SnSiWO6 (R3)

SnSiWO6 was modelled from SnSiMoO6 (R3; itself made from SnP2S6 by substitution) by replacing Mo by W.

Method
We optimised the atoms and lattice with plane-wave rev-vdW-DF2 in VASP, keeping the symmetry.

Computing times, on virtual CPUs of a shared server
Method | k-points | One run
rev-vdW-DF2 (VASP) | 8×8×8 | 2.4 min on 6 CPUs
MS2 (VASP) | 8×8×8 | 5.2 min on 6 CPUs
One run is the wall time to compute the 9-atom cell from scratch, at fixed geometry with those k-points, plus any analysis of its bands, orbitals and charges, which differs between methods.

Spin-orbit coupling is left out of the properties listed below, though the crystal holds W.

Properties
Method | Band gap (eV) | Formation energy (eV/atom) | Volume per atom (Å³)
rev-vdW-DF2 | 1.32 | −2.084 | 13.09

In rev-vdW-DF2 the gap is indirect; the valence edge is mainly O p and Sn s; the conduction edge is mainly W d and O p.

Structure
The crystal is trigonal, R3 (No. 146, hexagonal axes), with a = 5.443 Å, c = 13.777 Å. Its sites are O 9b (0.4649, 0.0562, 0.0577), 9b (0.0087, 0.5412, 0.2355); Si 3a (0, 0, 0.6374); W 3a (0, 0, 0.8350); Sn 3a (0, 0, 0.3141).